Relaxed structures: Ti4InGeC2

Films of Ti4InGeC2 with (11-20) faces were cut to different thicknesses. Each has the bulk's composition, and bare surfaces. Indices refer to the conventional cell of the ordered crystal (P-6m2). The in-plane lattice was held at the bulk's, and all atoms relaxed.

Ti4InGeC2 (P-6m2), relaxed in PBEsol:
{"group": "P-6m2", "cell": {"a": 3.084, "c": 13.44}, "sites": [["C", "2h", "1/3", "2/3", 0.2607], ["Ge", "1b", 0, 0, 0.5], ["In", "1e", "2/3", "1/3", 0], ["Ti", "2g", 0, 0, 0.1787], ["Ti", "2i", "2/3", "1/3", 0.3457]]}

The (11-20) surface of Ti4InGeC2 (P-6m2), 4.6 Å film, relaxed in r2SCAN:
24
Lattice="13.5177 0 0 0 5.3875 0 0 0 16.0843" pbc="T T F"
In 0 2.497 6.427
Ti 2.401 0.737 6.626
Ti 11.117 0.737 6.626
Ti 4.6 2.795 6.604
Ti 8.918 2.795 6.604
C 3.552 4.502 6.58
C 9.966 4.502 6.58
Ge 6.759 1.283 6.694
Ti 4.744 0.004 8.042
Ti 8.774 0.004 8.042
C 3.497 1.779 8.042
C 10.021 1.779 8.042
Ti 2.381 3.596 8.042
Ge 6.759 3.645 8.042
Ti 11.136 3.596 8.042
In 0 5.164 8.042
Ge 6.759 1.283 9.39
Ti 2.401 0.737 9.458
Ti 11.117 0.737 9.458
Ti 4.6 2.795 9.481
Ti 8.918 2.795 9.481
C 3.552 4.502 9.504
C 9.966 4.502 9.504
In 0 2.497 9.658

The (11-20) surface of Ti4InGeC2 (P-6m2), 4.6 Å film, relaxed in PBEsol:
24
Lattice="13.4404 0 0 0 5.342 0 0 0 16.0843" pbc="T T F"
In 0 2.499 6.443
Ti 2.382 0.742 6.634
Ti 11.058 0.742 6.634
Ti 4.578 2.763 6.616
Ti 8.863 2.763 6.616
C 3.523 4.462 6.583
C 9.918 4.462 6.583
Ge 6.72 1.229 6.704
Ti 4.7 0.009 8.042
Ti 8.741 0.009 8.042
C 3.474 1.766 8.042
C 9.966 1.766 8.042
Ti 2.366 3.569 8.042
Ge 6.72 3.613 8.042
Ti 11.074 3.569 8.042
In 0 5.14 8.042
Ge 6.72 1.229 9.38
Ti 2.382 0.742 9.45
Ti 11.058 0.742 9.45
Ti 4.578 2.763 9.468
Ti 8.863 2.763 9.468
C 3.523 4.462 9.501
C 9.918 4.462 9.501
In 0 2.499 9.641

The (11-20) surface of Ti4InGeC2 (P-6m2), 6.2 Å film, relaxed in r2SCAN:
32
Lattice="13.5177 0 0 0 5.3875 0 0 0 17.6265" pbc="T T F"
In 0 2.496 6.509
Ti 2.432 0.745 6.575
Ti 11.086 0.745 6.575
Ti 4.614 2.811 6.551
Ti 8.904 2.811 6.551
C 3.535 4.492 6.599
C 9.983 4.492 6.599
Ge 6.759 1.257 6.863
Ge 6.759 3.711 7.756
In 0 5.229 7.939
C 3.53 1.787 7.973
C 9.988 1.787 7.973
Ti 2.406 3.583 8.072
Ti 11.111 3.583 8.072
Ti 4.711 5.378 8.063
Ti 8.807 5.378 8.063
Ti 2.406 0.889 9.554
Ti 11.111 0.889 9.554
Ti 4.711 2.684 9.564
Ti 8.807 2.684 9.564
In 0 2.535 9.687
C 3.53 4.48 9.653
C 9.988 4.48 9.653
Ge 6.759 1.018 9.87
Ge 6.759 3.951 10.764
C 3.535 1.798 11.027
C 9.983 1.798 11.027
Ti 4.614 0.117 11.075
Ti 8.904 0.117 11.075
Ti 2.432 3.439 11.052
Ti 11.086 3.439 11.052
In 0 5.19 11.117

The (11-20) surface of Ti4InGeC2 (P-6m2), 6.2 Å film, relaxed in PBEsol:
32
Lattice="13.4404 0 0 0 5.342 0 0 0 17.6265" pbc="T T F"
In 0 2.498 6.522
Ti 2.405 0.743 6.586
Ti 11.036 0.743 6.586
Ti 4.591 2.785 6.584
Ti 8.849 2.785 6.584
C 3.499 4.45 6.605
C 9.941 4.45 6.605
Ge 6.72 1.21 6.914
Ge 6.72 3.692 7.788
In 0 5.198 7.945
C 3.494 1.769 7.981
C 9.946 1.769 7.981
Ti 2.381 3.552 8.08
Ti 11.06 3.552 8.08
Ti 4.66 5.332 8.079
Ti 8.781 5.332 8.079
Ti 2.381 0.881 9.547
Ti 11.06 0.881 9.547
Ti 4.66 2.661 9.547
Ti 8.781 2.661 9.547
C 3.494 4.44 9.646
C 9.946 4.44 9.646
In 0 2.527 9.681
Ge 6.72 1.021 9.838
Ge 6.72 3.881 10.712
Ti 4.591 0.114 11.042
Ti 8.849 0.114 11.042
C 3.499 1.779 11.021
C 9.941 1.779 11.021
Ti 2.405 3.414 11.04
Ti 11.036 3.414 11.04
In 0 5.169 11.104

The (11-20) surface of Ti4InGeC2 (P-6m2), 7.7 Å film, relaxed in r2SCAN:
40
Lattice="13.5177 0 0 0 5.3875 0 0 0 19.1687" pbc="T T F"
In 0 2.528 6.508
Ti 2.459 0.754 6.594
Ti 11.058 0.754 6.594
Ge 6.759 1.224 6.606
Ti 4.659 2.792 6.571
Ti 8.858 2.792 6.571
C 3.558 4.491 6.588
C 9.959 4.491 6.588
Ge 6.759 3.602 7.914
In 0 5.259 7.948
Ti 4.753 0.005 8.006
Ti 8.764 0.005 8.006
C 3.544 1.798 7.996
C 9.974 1.798 7.996
Ti 2.43 3.6 8.033
Ti 11.088 3.6 8.033
Ti 2.445 0.884 9.584
Ti 11.073 0.884 9.584
Ge 6.759 0.961 9.584
In 0 2.623 9.584
Ti 4.694 2.711 9.584
Ti 8.824 2.711 9.584
C 3.583 4.504 9.584
C 9.934 4.504 9.584
Ti 2.43 3.6 11.136
Ti 11.088 3.6 11.136
Ti 4.753 0.005 11.163
Ti 8.764 0.005 11.163
C 3.544 1.798 11.173
C 9.974 1.798 11.173
In 0 5.259 11.221
Ge 6.759 3.602 11.254
Ti 2.459 0.754 12.575
Ti 11.058 0.754 12.575
Ge 6.759 1.224 12.563
Ti 4.659 2.792 12.598
Ti 8.858 2.792 12.598
C 3.558 4.491 12.58
C 9.959 4.491 12.58
In 0 2.528 12.661

The (11-20) surface of Ti4InGeC2 (P-6m2), 7.7 Å film, relaxed in PBEsol:
40
Lattice="13.4404 0 0 0 5.342 0 0 0 19.1687" pbc="T T F"
In 0 2.528 6.526
Ti 2.436 0.755 6.613
Ti 11.004 0.755 6.613
Ti 4.638 2.762 6.606
Ti 8.802 2.762 6.606
C 3.532 4.451 6.603
C 9.909 4.451 6.603
Ge 6.72 1.175 6.655
Ti 4.706 0.006 8.028
Ti 8.734 0.006 8.028
C 3.514 1.782 8.013
C 9.926 1.782 8.013
Ti 2.406 3.568 8.042
Ge 6.72 3.582 7.952
Ti 11.034 3.568 8.042
In 0 5.229 7.957
Ti 2.414 0.877 9.584
Ge 6.72 0.946 9.584
Ti 11.026 0.877 9.584
In 0 2.613 9.584
Ti 4.658 2.688 9.584
Ti 8.782 2.688 9.584
C 3.543 4.463 9.584
C 9.897 4.463 9.584
Ti 4.706 0.006 11.141
Ti 8.734 0.006 11.141
Ti 2.406 3.568 11.127
Ti 11.034 3.568 11.127
C 3.514 1.782 11.156
C 9.926 1.782 11.156
Ge 6.72 3.582 11.217
In 0 5.229 11.212
Ge 6.72 1.175 12.514
Ti 2.436 0.755 12.555
Ti 11.004 0.755 12.555
In 0 2.528 12.643
Ti 4.638 2.762 12.562
Ti 8.802 2.762 12.562
C 3.532 4.451 12.566
C 9.909 4.451 12.566
